Triclinic SrAs2Se4 from first principles

This crystal was modelled from SrAs2S4 (P1) by replacing S by Se.

r2SCAN: meta-GGA DFT (our DFT code), gave the structure
G0W0@HSE06: many-body GW (VASP), at the r2SCAN geometry
PBEsol: plane-wave DFT (our DFT code), relaxed for itself

Computing times, on virtual CPUs of a shared AMD EPYC server
Method | k-points | One run
r2SCAN (our DFT code) | 5×5×4 | 1.9 min on 1 CPU
PBEsol (our DFT code) | 5×5×4 | 68 s on 1 CPU
MS-PBEl (VASP) | 5×5×4 | not given
DD-RSH-CAM (VASP) | 3×3×3 | not given
HSE06 (our DFT code) | 3×3×3 | 79 s on 1 CPU
G0W0@HSE06 (VASP) | 2×2×2 | not given
evGW0@r2SCAN (VASP) | 2×2×2 | not given
One run is the wall time to compute the 7-atom cell from scratch, at fixed geometry with those k-points, plus any analysis of its bands, orbitals and charges, which differs between methods. One run of DD-RSH-CAM (VASP) leaves out the run for its permittivity.

The G0W0@HSE06 k-mesh misses a band edge, which was reached by a step of 0.31 eV along the r2SCAN bands.

The crystal is triclinic (P1). Its primitive cell in JSON:
{"lattice_angstrom": [[0.3162, 5.9319, 0.0465], [1.2668, -1.9134, -5.707], [-6.2105, 0.2744, 0.2324]], "species": ["Se", "Se", "Se", "Se", "As", "As", "Sr"], "fractional": [[0.0074, 0.9001, 0.4828], [0.3667, 0.4804, 0.3952], [0.4794, 0.9499, 0.0886], [0.8249, 0.4648, 0.9238], [0.4183, 0.8973, 0.4498], [0.7644, 0.4558, 0.2888], [0.0073, 0.0343, 0.0109]]}

Property | r2SCAN | G0W0@HSE06 | PBEsol
Band gap (eV) | 1.18 | 2.06 | 0.70
Formation energy (eV/atom) | −0.718 | n/a | −0.591
Volume per atom (Å³) | 29.76 | n/a | 28.00
Bulk modulus (GPa) | n/a | n/a | 19
Harmonic-mean electron mass (m_e) | 0.345 | n/a | 0.274

In r2SCAN the gap is indirect; the valence edge is mainly Se p; the conduction edge is mainly As p and Se p. The self-consistent evGW0@r2SCAN in the program VASP gives a band gap of 2.00 eV.

At 0 K, r2SCAN finds no imaginary vibration at the zone centre, though the machine-learned potential PET-OMAD-S finds a vibration that is very soft or unstable.